Relaxed structures: In3Al2PAs4

In In3Al2PAs4, one As atom in 20 (site 4 of 4) was replaced by Si, Se or Sn. All runs used one cell of 50 atoms, in which the atoms and the lattice relaxed.

In3Al2PAs4 (Imm2), relaxed in r2SCAN:
{"group": "Imm2", "cell": {"a": 4.153, "b": 4.164, "c": 29.509}, "sites": [["Al", "2b", 0, 0.5, 0.749], ["Al", "2b", 0, 0.5, 0.9484], ["As", "2a", 0, 0, 0.4027], ["As", "2a", 0, 0, 0.602], ["As", "2a", 0, 0, 0.7944], ["As", "2a", 0, 0, 0.9941], ["In", "2b", 0, 0.5, 0.1557], ["In", "2b", 0, 0.5, 0.3486], ["In", "2b", 0, 0.5, 0.5485], ["P", "2a", 0, 0, 0.2066]]}

Si substituting for As (site 4 of 4) in In3Al2PAs4 (Imm2), 1 in 20, relaxed in r2SCAN:
50
Lattice="-4.1598 -8.2613 0 8.3274 -4.1345 0 -2.0838 6.1979 14.8267" pbc="T T T"
In 0.019 -6.207 1.438
In 4.165 -6.199 1.429
In -0.016 -2.056 1.438
In 4.111 -10.335 1.473
In 4.22 -2.063 1.473
As -2.071 -6.198 3.002
As 2.094 -6.214 3.029
As 2.074 -2.065 3.002
Si 6.245 -2.068 3.004
As -2.091 -2.049 3.029
In 2.082 -8.336 4.614
In -2.083 -4.136 4.62
In 2.087 -4.126 4.62
In 6.248 -4.062 4.614
In 2.081 -0.001 4.622
P -4.161 -4.126 6.131
P 0.002 -4.131 6.123
P 4.164 -4.137 6.131
P 0.001 -0.006 6.131
P 4.162 0.004 6.131
Al 0.001 -6.197 7.387
Al 4.165 -6.199 7.387
Al 0.002 -2.066 7.387
Al 4.157 -2.066 7.384
Al 0.006 2.065 7.384
As -2.077 -6.195 8.735
As 2.083 -6.198 8.73
As -2.08 -2.065 8.73
As 2.08 -2.068 8.735
As 6.245 -2.068 8.722
In -2.076 -4.129 10.34
In 2.08 -4.134 10.34
In -2.081 0.004 10.334
In 2.081 -0.001 10.341
In 6.244 -0.005 10.334
As 0.002 -4.131 11.944
As -4.162 0.002 11.933
As -0.003 -0.001 11.938
As 4.166 -0.001 11.938
As -0.002 4.131 11.933
Al -4.162 -2.064 13.292
Al 0.002 -2.064 13.307
Al 4.164 -2.068 13.296
Al -0.001 2.067 13.296
Al 4.161 2.063 13.307
As 2.092 -6.188 14.642
As -2.089 -2.075 14.642
As 2.092 -2.078 14.646
As -2.082 2.066 14.65
As 2.071 2.077 14.646

Si substituting for As (site 4 of 4) in In3Al2PAs4 (Imm2), 1 in 20, relaxed in PBEsol:
50
Lattice="-4.1473 -8.2527 0 8.2983 -4.1282 0 -2.0755 6.1905 14.7635" pbc="T T T"
In 0.019 -6.199 1.437
In 4.15 -6.191 1.43
In -0.018 -2.054 1.437
In 4.089 -10.32 1.469
In 4.211 -2.062 1.469
As -2.072 -6.195 2.992
As 2.085 -6.201 3.026
As -2.084 -2.053 3.026
As 2.073 -2.058 2.992
Si 6.224 -2.064 3.008
In 2.076 -8.322 4.589
In -2.079 -4.138 4.6
In 2.08 -4.116 4.6
In 6.224 -4.06 4.589
In 2.074 0 4.605
P -4.15 -4.121 6.099
P 0.001 -4.127 6.091
P 4.151 -4.132 6.099
P -0.002 -0.007 6.099
P 4.151 0.006 6.099
Al 0 -6.19 7.349
Al 4.15 -6.191 7.349
Al 0.002 -2.064 7.349
Al 4.143 -2.063 7.343
Al 0.005 2.062 7.343
As -2.072 -6.187 8.696
As 2.074 -6.191 8.693
As -2.073 -2.062 8.693
As 2.074 -2.066 8.696
As 6.224 -2.064 8.684
In -2.07 -4.124 10.292
In 2.071 -4.129 10.292
In -2.074 0.004 10.285
In 2.074 0 10.291
In 6.223 -0.005 10.285
As 0.001 -4.127 11.891
As -4.148 0.001 11.88
As -0.003 0 11.883
As 4.151 -0.001 11.883
As -0.001 4.126 11.88
Al -4.148 -2.063 13.236
Al 0.002 -2.06 13.25
Al 4.15 -2.064 13.24
Al -0.002 2.064 13.24
Al 4.147 2.059 13.25
As 2.083 -6.18 14.59
As -2.081 -2.074 14.59
As 2.084 -2.075 14.594
As -2.075 2.064 14.598
As 2.064 2.074 14.594

Si substituting for As (site 4 of 4) in In3Al2PAs4 (Imm2), 1 in 20, relaxed in HSE06:
50
Lattice="-4.1717 -8.2544 0 8.3428 -4.1268 0 -2.0855 6.1906 14.82" pbc="T T T"
In 0.017 -6.203 1.444
In 4.171 -6.191 1.437
In -0.017 -2.052 1.444
In 4.119 -10.316 1.482
In 4.223 -2.065 1.482
As -2.076 -6.191 3
As 2.095 -6.212 3.025
As 2.075 -2.064 3
Si 6.257 -2.063 2.995
As -2.096 -2.043 3.025
In 2.087 -8.328 4.62
In -2.089 -4.13 4.622
In 2.089 -4.124 4.622
In 6.256 -4.053 4.62
In 2.086 0 4.624
P -4.169 -4.123 6.123
P 0 -4.127 6.114
P 4.169 -4.132 6.123
P 0.001 -0.003 6.122
P 4.17 0.003 6.122
Al -0.002 -6.191 7.382
Al 4.171 -6.191 7.384
Al 0.002 -2.063 7.382
Al 4.164 -2.063 7.381
Al 0.008 2.063 7.381
As -2.083 -6.189 8.73
As 2.084 -6.191 8.724
As -2.084 -2.063 8.724
As 2.083 -2.065 8.73
As 6.257 -2.063 8.718
In -2.083 -4.125 10.336
In 2.083 -4.129 10.336
In -2.084 0.002 10.329
In 2.086 0 10.338
In 6.256 -0.002 10.329
As 0 -4.127 11.932
As -4.17 0.001 11.921
As -0.004 -0.001 11.927
As 4.175 0.002 11.927
As -0.001 4.126 11.921
Al -4.172 -2.064 13.287
Al 0.001 -2.063 13.302
Al 4.174 -2.064 13.29
Al -0.002 2.064 13.29
Al 4.171 2.063 13.302
As 2.094 -6.178 14.638
As -2.095 -2.076 14.638
As 2.098 -2.073 14.639
As -2.086 2.063 14.646
As 2.074 2.073 14.639

Se substituting for As (site 4 of 4) in In3Al2PAs4 (Imm2), 1 in 20, relaxed in r2SCAN:
50
Lattice="-4.1859 -8.3053 0 8.3716 -4.1525 0 -2.0929 6.2289 14.8015" pbc="T T T"
In 4.255 -10.381 1.371
In -0.02 -6.223 1.437
In 4.186 -6.229 1.444
In 0.02 -2.082 1.437
In 4.117 -2.077 1.371
As -2.107 -6.215 3.032
As 2.083 -6.246 3.007
As -2.083 -2.059 3.007
As 2.107 -2.09 3.032
Se 6.279 -2.076 3.027
In 2.087 -4.176 4.621
In -2.087 -4.13 4.621
In 2.093 0 4.611
In 2.093 -8.234 4.689
In 6.279 -4.223 4.689
P -4.172 -4.156 6.131
P 0 -4.153 6.122
P 4.172 -4.149 6.131
P 0.015 0.006 6.13
P 4.171 -0.006 6.13
Al -0.003 -6.225 7.384
Al 4.186 -6.229 7.393
Al 0.003 -2.081 7.384
Al 4.185 -2.077 7.393
Al 0 2.077 7.393
As -2.093 -6.23 8.711
As 2.089 -6.228 8.709
As -2.09 -2.078 8.709
As 2.093 -2.075 8.711
As 6.279 -2.076 8.712
In -2.095 -4.154 10.319
In 2.094 -4.151 10.319
In -2.094 -0.002 10.32
In 2.093 0 10.32
In 6.28 0.002 10.32
As 0 -4.153 11.91
As -4.186 0.001 11.915
As 0 0.003 11.911
As 4.186 -0.003 11.911
As 0 4.152 11.915
Al -4.186 -2.076 13.26
Al -0.002 -2.075 13.253
Al 4.19 -2.075 13.266
Al -0.004 2.075 13.266
Al 4.187 2.075 13.253
As 2.089 -6.248 14.607
As -2.089 -2.058 14.607
As 2.086 -2.056 14.606
As -2.093 2.076 14.619
As 2.1 2.056 14.606

Se substituting for As (site 4 of 4) in In3Al2PAs4 (Imm2), 1 in 20, relaxed in PBEsol:
50
Lattice="-4.1772 -8.2881 0 8.3541 -4.1439 0 -2.0885 6.216 14.7335" pbc="T T T"
In 4.244 -10.359 1.371
In -0.024 -6.209 1.435
In 4.177 -6.216 1.442
In 0.024 -2.079 1.435
In 4.11 -2.073 1.371
As -2.103 -6.201 3.024
As 2.076 -6.232 2.992
As -2.077 -2.056 2.992
As 2.103 -2.087 3.024
Se 6.266 -2.072 3.014
In 2.082 -4.17 4.604
In -2.082 -4.118 4.604
In 2.089 0 4.593
In 2.088 -8.219 4.666
In 6.266 -4.213 4.666
P -4.163 -4.148 6.099
P 0 -4.144 6.091
P 4.163 -4.14 6.099
P 0.015 0.006 6.097
P 4.162 -0.006 6.097
Al -0.002 -6.213 7.344
Al 0.002 -2.076 7.344
Al 4.177 -6.216 7.352
Al 4.177 -2.073 7.355
Al 0 2.073 7.355
As -2.088 -6.218 8.67
As 2.086 -6.214 8.669
As -2.086 -2.074 8.669
As 2.088 -2.07 8.67
As 6.266 -2.072 8.673
In -2.091 -4.146 10.269
In 2.091 -4.142 10.269
In -2.09 -0.002 10.27
In 2.089 0 10.27
In 6.267 0.002 10.27
As 0 -4.144 11.849
As -4.177 0 11.856
As 0 0.004 11.852
As 4.177 -0.003 11.852
As 0 4.143 11.856
Al -4.177 -2.072 13.202
Al -0.002 -2.071 13.192
Al 4.181 -2.072 13.207
Al -0.004 2.072 13.207
Al 4.179 2.071 13.192
As 2.084 -6.236 14.547
As -2.084 -2.052 14.547
As 2.08 -2.051 14.545
As 2.097 2.051 14.545
As -2.089 2.072 14.558

Se substituting for As (site 4 of 4) in In3Al2PAs4 (Imm2), 1 in 20, relaxed in HSE06:
50
Lattice="-4.173 -8.314 0 8.3447 -4.1563 0 -2.0858 6.2351 14.8204" pbc="T T T"
In 4.233 -10.39 1.358
In -0.024 -6.229 1.44
In 0.023 -2.084 1.44
In 4.111 -2.08 1.358
In 4.172 -6.235 1.451
As 2.073 -6.26 3.02
As -2.108 -6.221 3.032
As -2.074 -2.054 3.02
As 2.108 -2.092 3.032
Se 6.259 -2.078 3.026
In 2.081 -4.182 4.621
In -2.082 -4.131 4.621
In 2.086 0 4.609
In 2.085 -8.257 4.7
In 6.259 -4.213 4.7
P -4.155 -4.158 6.135
P 0 -4.157 6.121
P 4.154 -4.155 6.135
P 0.02 0.002 6.135
P 4.153 -0.001 6.135
Al -0.002 -6.229 7.385
Al 4.172 -6.235 7.393
Al 0.002 -2.084 7.385
Al 4.17 -2.078 7.395
Al 0.003 2.078 7.395
As -2.084 -6.236 8.73
As 2.084 -6.234 8.726
As -2.084 -2.08 8.726
As 2.083 -2.078 8.73
As 6.259 -2.078 8.728
In -2.089 -4.158 10.333
In 2.088 -4.155 10.333
In -2.087 -0.003 10.33
In 2.086 0 10.332
In 6.259 0.003 10.33
As 0 -4.157 11.93
As -4.172 0.002 11.932
As -0.001 0.004 11.926
As 4.173 -0.004 11.926
As 0 4.155 11.932
Al -4.173 -2.079 13.278
Al 0 -2.075 13.273
Al 4.178 -2.076 13.285
Al -0.006 2.076 13.285
Al 4.172 2.076 13.273
As 2.084 -6.259 14.633
As -2.084 -2.055 14.633
As 2.084 -2.053 14.632
As -2.086 2.078 14.65
As 2.089 2.053 14.632

Sn substituting for As (site 4 of 4) in In3Al2PAs4 (Imm2), 1 in 20, spin-polarized, relaxed in r2SCAN:
50
Lattice="-4.1787 -8.2922 0 8.3487 -4.1417 0 -2.085 6.217 14.8838" pbc="T T T"
In 4.251 -10.353 1.356
In 0.035 -6.229 1.44
In 4.173 -6.216 1.439
In -0.039 -2.062 1.44
In 4.094 -2.079 1.356
As -2.048 -6.222 3.016
As 2.105 -6.227 3.049
As -2.109 -2.064 3.049
As 2.045 -2.068 3.016
Sn 6.262 -2.07 2.992
In -2.089 -4.157 4.635
In 2.085 -4.133 4.635
In 2.088 0.001 4.63
In 2.094 -8.26 4.752
In 6.251 -4.173 4.752
P 4.138 -4.16 6.199
P -4.142 -4.13 6.199
P -0.002 -4.145 6.151
P 0.029 -0.018 6.189
P 4.146 0.02 6.189
Al -0.017 -6.207 7.434
Al 0.013 -2.084 7.434
Al 4.164 -2.068 7.431
Al 0.011 2.07 7.431
Al 4.173 -6.216 7.46
As -2.091 -6.214 8.786
As 2.073 -6.218 8.775
As -2.077 -2.072 8.775
As 2.088 -2.077 8.786
As 6.262 -2.07 8.757
In -2.083 -4.143 10.385
In 2.08 -4.148 10.385
In -2.089 0.002 10.369
In 2.088 0.001 10.387
In 6.265 -0.001 10.369
As -0.002 -4.145 11.991
As -4.176 0.008 11.966
As -0.012 -0.008 11.969
As 4.187 0.009 11.969
As 0.003 4.135 11.966
Al -4.176 -2.074 13.302
Al 0.001 -2.071 13.344
Al 4.192 -2.058 13.325
Al -0.017 2.06 13.325
Al 4.174 2.073 13.344
As 2.107 -6.236 14.662
As -2.11 -2.055 14.662
As 2.117 -2.044 14.661
As 2.058 2.046 14.661
As -2.087 2.072 14.707

Sn substituting for As (site 4 of 4) in In3Al2PAs4 (Imm2), 1 in 20, spin-polarized, relaxed in PBEsol:
50
Lattice="-4.1663 -8.2616 0 8.3366 -4.1328 0 -2.0852 6.1972 14.8287" pbc="T T T"
In 4.251 -10.331 1.357
In 0.042 -6.208 1.442
In 4.169 -6.198 1.441
In -0.04 -2.054 1.442
In 4.087 -2.064 1.357
As -2.042 -6.199 3.003
As 2.106 -6.216 3.042
As 6.232 -6.179 3.042
As 2.044 -2.063 3.003
Sn 6.252 -2.067 2.977
In -2.084 -4.139 4.618
In 2.086 -4.123 4.618
In 2.084 0 4.615
In 2.086 -8.241 4.742
In 6.253 -4.154 4.742
P 0.001 -4.131 6.119
P -4.134 -4.115 6.167
P 4.135 -4.148 6.167
P 0.035 -0.019 6.164
P 4.133 0.018 6.164
Al -0.014 -6.183 7.403
Al 4.169 -6.198 7.427
Al 0.016 -2.08 7.403
Al 4.156 -2.064 7.399
Al 0.011 2.064 7.399
As 2.073 -6.199 8.74
As -2.072 -2.063 8.74
As 6.252 -2.067 8.721
As -2.084 -6.19 8.754
As 2.086 -2.072 8.754
In -2.077 -4.126 10.345
In 2.078 -4.137 10.345
In -2.086 0.005 10.328
In 2.084 0 10.347
In 6.254 -0.005 10.328
As 0.001 -4.131 11.942
As -4.17 0.013 11.915
As -0.012 -0.008 11.92
As 4.179 0.007 11.92
As 0.001 4.119 11.915
Al -4.168 -2.065 13.249
Al 0.003 -2.064 13.298
Al 4.186 -2.054 13.279
Al -0.018 2.053 13.279
Al 4.165 2.063 13.298
As 2.109 -6.22 14.609
As -2.107 -2.043 14.609
As 2.114 -2.041 14.616
As 2.054 2.04 14.616
As -2.084 2.066 14.661
